Relaxed structures: Sn3SiGe4

In Sn3SiGe4, every Sn atom was replaced by W or Pb. Each began in the structure of Sn3SiGe4, and the atoms and the lattice relaxed within its symmetry.

Sn3SiGe4 (P3m1), relaxed in PBEsol (VASP):
{"group": "P3m1", "cell": {"a": 4.215, "c": 13.864}, "sites": [["Ge", "1b", "1/3", "2/3", 0.4049], ["Ge", "1b", "1/3", "2/3", 0.5815], ["Ge", "1c", "2/3", "1/3", 0.1718], ["Ge", "1c", "2/3", "1/3", 0.3507], ["Si", "1a", 0, 0, 0.8373], ["Sn", "1a", 0, 0, 0.6492], ["Sn", "1b", "1/3", "2/3", 0.1039], ["Sn", "1b", "1/3", "2/3", 0.9007]]}

Pb3SiGe4 (P3m1), relaxed in PBEsol (VASP):
{"group": "P3m1", "cell": {"a": 4.318, "c": 14.223}, "sites": [["Ge", "1b", "1/3", "2/3", 0.4032], ["Ge", "1b", "1/3", "2/3", 0.575], ["Ge", "1c", "2/3", "1/3", 0.1793], ["Ge", "1c", "2/3", "1/3", 0.3541], ["Pb", "1a", 0, 0, 0.6458], ["Pb", "1b", "1/3", "2/3", 0.1082], ["Pb", "1b", "1/3", "2/3", 0.8997], ["Si", "1a", 0, 0, 0.8346]]}

Pb3SiGe4 (P3m1), held on the lattice of Sn3SiGe4, relaxed in PBEsol (VASP):
{"group": "P3m1", "cell": {"a": 4.217, "c": 13.854}, "sites": [["Ge", "1b", "1/3", "2/3", 0.402], ["Ge", "1b", "1/3", "2/3", 0.575], ["Ge", "1c", "2/3", "1/3", 0.1793], ["Ge", "1c", "2/3", "1/3", 0.3548], ["Pb", "1a", 0, 0, 0.6463], ["Pb", "1b", "1/3", "2/3", 0.1076], ["Pb", "1b", "1/3", "2/3", 0.9001], ["Si", "1a", 0, 0, 0.8349]]}
